Sc3In2Al3N8 (C2/m)

The starting structure is that of YSc3N4 (I4/mmm), with half of the Sc replaced by Al and Y replaced by In in one ordered arrangement.

VASP relaxed the cell in PBEsol, with PBE PAW potentials (N, Al, Sc_sv, In_d), a 520 eV cutoff, Gaussian smearing of 0.02 eV. A copy was also relaxed with the machine-learned potential PET-OMat-S.

Computing times, on virtual CPUs of a shared server
Method | k-points | One run
PBEsol (VASP) | 6×6×3 | 4.1 min on 4 CPUs
PET-OMat-S | n/a | under 1 s on 1 CPU
One run is the wall time to compute the 16-atom cell from scratch, at fixed geometry with those k-points, plus any analysis of its bands, orbitals and charges, which differs between methods.

A machine-learned potential finds that this structure, once disturbed, distorts and gains at least 6 meV per atom.

The crystal is monoclinic, C2/m (No. 12), with a = 9.772 Å, b = 4.433 Å, c = 8.712 Å, β = 116.3°. Its sites are N 4i (0.489, 0, 0.233), 4i (0.258, 0, 0.368), 2c (0, 0, 1/2), 4i (0.734, 0, 0.106), 2a (0, 0, 0); Al 4i (0.251, 0, 0.118), 2b (0, 1/2, 0); Sc 4i (0.254, 0, 0.638), 2d (0, 1/2, 1/2); In 4i (0.001, 0, 0.753). Sc has 6 N at 2.13 to 2.37 Å; Al has 6 N at 2.02 to 2.22 Å; In has 6 N at 2.15 to 2.33 Å.

Property | PBEsol | PET-OMat-S
Band gap (eV) | 1.16 | n/a
Formation energy (eV/atom) | −1.134 | −1.012
Volume per atom (Å³) | 10.57 | 10.85
Bulk modulus (GPa) | n/a | 192
Harmonic-mean electron mass (m_e) | 0.532 | n/a
Harmonic-mean hole mass (m_e) | 0.50 | n/a

In PBEsol the gap is indirect; the valence edge is mainly N p; the conduction edge is mainly Sc d.

At 0 K, PET-OMat-S finds it unstable, with imaginary vibration at the zone centre (down to 185i cm⁻¹).